Computed properties of Mn2NiCuBi2 (P-4m2)

Mn2NiCuBi2 was built from Mn2CoCuSb2 (P-4m2; itself made from CuMnSb by substitution) by replacing Co by Ni, then replacing Sb by Bi.

VASP relaxed the cell in PBEsol, with PBE PAW potentials (Mn_pv, Ni, Cu, Bi_d), a 500 eV cutoff, Gaussian smearing of 0.1 eV. That geometry also served for SCAN (VASP). A copy was also relaxed with the machine-learned potential SevenNet-0.

Computing times, on virtual CPUs of a shared server
Method | k-points | One run
PBEsol (VASP) | 9×9×6 | 1.9 min on 6 CPUs
SCAN (VASP) | 9×9×6 | 7.9 min on 6 CPUs
SevenNet-0 | n/a | under 1 s on 1 CPU
One run is the wall time to compute the 6-atom cell from scratch, at fixed geometry with those k-points, plus any analysis of its bands, orbitals and charges, which differs between methods.

The density of states is a broadened average over interpolated bands, and can be 20% or more from the value at the Fermi level itself. The formation energy's elemental references include antiferromagnetic fcc Mn. The spins were started parallel, and another order may lie lower.

The crystal is tetragonal, P-4m2 (No. 115), with a = 4.284 Å, c = 6.116 Å. Its sites are Mn 2g (0, 1/2, 0.240); Ni 1b (1/2, 1/2, 0); Cu 1d (0, 0, 1/2); Bi 2g (1/2, 0, 0.245).

At 0 K, SevenNet-0 finds no imaginary vibration in a supercell of 48 atoms. In PBEsol it is unstable against its elements.

Property | PBEsol | SevenNet-0 | SCAN
Formation energy (eV/atom) | 0.205 | 0.140 | n/a
Spin moment per atom (μB) | 1.45 | n/a | 1.50
Volume per atom (Å³) | 18.70 | 19.90 | n/a
Bulk modulus (GPa) | n/a | 83 | n/a
Density of states within 0.4 eV of E_F (states/eV per atom) | 0.36 | n/a | 0.21

It has no band gap in PBEsol.